Relaxed structures: LuRhSn

In LuRhSn, one Rh atom in 9 (next to 6 Lu and 3 Sn) was replaced by Cu, Ag or Pt. All runs used one cell of 27 atoms, in which the atoms and the lattice relaxed.

LuRhSn (P31m), relaxed in r2SCAN:
{"group": "P31m", "cell": {"a": 7.549, "c": 3.65}, "sites": [["Lu", "3c", 0, 0.599, 0], ["Rh", "1a", 0, 0, 0.0001], ["Rh", "2b", "1/3", "2/3", 0.4999], ["Sn", "3c", 0, 0.2677, 0.5]]}

LuRhSn (P31m), relaxed in PBEsol:
{"group": "P31m", "cell": {"a": 7.497, "c": 3.621}, "sites": [["Lu", "3c", 0, 0.5986, 0], ["Rh", "1a", 0, 0, 0.9999], ["Rh", "2b", "1/3", "2/3", 0.5001], ["Sn", "3c", 0, 0.2676, 0.5]]}

Cu substituting for Rh (next to 6 Lu and 3 Sn) in LuRhSn (P31m), 1 in 9, relaxed in r2SCAN:
{"group": "R3", "cell": {"a": 13.117, "c": 10.867}, "sites": [["Cu", "3a", 0, 0, 0.4979], ["Lu", "9b", 0.0671, 0.8631, 0.6701], ["Lu", "9b", 0.0674, 0.866, 0.0003], ["Lu", "9b", 0.0683, 0.8626, 0.3297], ["Rh", "3a", 0, 0, 0.1658], ["Rh", "3a", 0, 0, 0.8364], ["Rh", "9b", 0.0009, 0.3339, 0.3332], ["Rh", "9b", 0.0022, 0.667, 0.1668], ["Sn", "9b", 0.1793, 0.4242, 0.5007], ["Sn", "9b", 0.1793, 0.424, 0.8337], ["Sn", "9b", 0.1798, 0.4265, 0.1655]]}

Cu substituting for Rh (next to 6 Lu and 3 Sn) in LuRhSn (P31m), 1 in 9, relaxed in PBEsol:
{"group": "R3", "cell": {"a": 13.025, "c": 10.783}, "sites": [["Cu", "3a", 0, 0, 0.1644], ["Lu", "9b", 0.0665, 0.8632, 0.3365], ["Lu", "9b", 0.0671, 0.8657, 0.667], ["Lu", "9b", 0.0677, 0.8626, 0.9966], ["Rh", "3a", 0, 0, 0.5035], ["Rh", "3a", 0, 0, 0.8321], ["Rh", "9b", 0.001, 0.3339, 0.9999], ["Rh", "9b", 0.0019, 0.6669, 0.8335], ["Sn", "9b", 0.1792, 0.4238, 0.5002], ["Sn", "9b", 0.1792, 0.424, 0.1674], ["Sn", "9b", 0.1797, 0.4263, 0.8322]]}

Ag substituting for Rh (next to 6 Lu and 3 Sn) in LuRhSn (P31m), 1 in 9, relaxed in r2SCAN:
{"group": "R3", "cell": {"a": 13.197, "c": 10.845}, "sites": [["Ag", "3a", 0, 0, 0.5006], ["Lu", "9b", 0.0662, 0.8674, 0.9997], ["Lu", "9b", 0.0686, 0.8607, 0.3299], ["Lu", "9b", 0.0689, 0.8597, 0.6706], ["Rh", "3a", 0, 0, 0.1673], ["Rh", "3a", 0, 0, 0.8335], ["Rh", "9b", 0.0001, 0.6681, 0.5002], ["Rh", "9b", 0.002, 0.3338, 0.6664], ["Sn", "9b", 0.1765, 0.4208, 0.1653], ["Sn", "9b", 0.1797, 0.4256, 0.4985], ["Sn", "9b", 0.1797, 0.4251, 0.8356]]}

Ag substituting for Rh (next to 6 Lu and 3 Sn) in LuRhSn (P31m), 1 in 9, relaxed in PBEsol:
{"group": "R3", "cell": {"a": 13.107, "c": 10.754}, "sites": [["Ag", "3a", 0, 0, 0.167], ["Lu", "9b", 0.0658, 0.8672, 0.6664], ["Lu", "9b", 0.0683, 0.8608, 0.9968], ["Lu", "9b", 0.0684, 0.8599, 0.3369], ["Rh", "3a", 0, 0, 0.5002], ["Rh", "3a", 0, 0, 0.8341], ["Rh", "9b", 0.0001, 0.6679, 0.1669], ["Rh", "9b", 0.0019, 0.3338, 0.3331], ["Sn", "9b", 0.1767, 0.4209, 0.832], ["Sn", "9b", 0.1796, 0.4255, 0.1652], ["Sn", "9b", 0.1797, 0.4249, 0.5023]]}

Pt substituting for Rh (next to 6 Lu and 3 Sn) in LuRhSn (P31m), 1 in 9, relaxed in r2SCAN:
{"group": "R3", "cell": {"a": 13.113, "c": 10.913}, "sites": [["Lu", "9b", 0.066, 0.8667, 0.9996], ["Lu", "9b", 0.0662, 0.8651, 0.333], ["Lu", "9b", 0.0666, 0.8648, 0.6674], ["Pt", "3a", 0, 0, 0.5002], ["Rh", "3a", 0, 0, 0.1659], ["Rh", "3a", 0, 0, 0.8344], ["Rh", "9b", 0.0001, 0.333, 0.6665], ["Rh", "9b", 0.0001, 0.6671, 0.5002], ["Sn", "9b", 0.1773, 0.4198, 0.1664], ["Sn", "9b", 0.1789, 0.4232, 0.4998], ["Sn", "9b", 0.179, 0.4231, 0.8336]]}

Pt substituting for Rh (next to 6 Lu and 3 Sn) in LuRhSn (P31m), 1 in 9, relaxed in PBEsol:
{"group": "R3", "cell": {"a": 13.026, "c": 10.82}, "sites": [["Lu", "9b", 0.0656, 0.8666, 0.6664], ["Lu", "9b", 0.066, 0.8649, 0.9997], ["Lu", "9b", 0.0664, 0.8646, 0.3339], ["Pt", "3a", 0, 0, 0.1669], ["Rh", "3a", 0, 0, 0.5006], ["Rh", "3a", 0, 0, 0.833], ["Rh", "9b", 0.0002, 0.6665, 0.8335], ["Rh", "9b", 0.0002, 0.3338, 0.9999], ["Sn", "9b", 0.1772, 0.4198, 0.833], ["Sn", "9b", 0.1789, 0.4232, 0.1663], ["Sn", "9b", 0.1789, 0.4231, 0.5005]]}
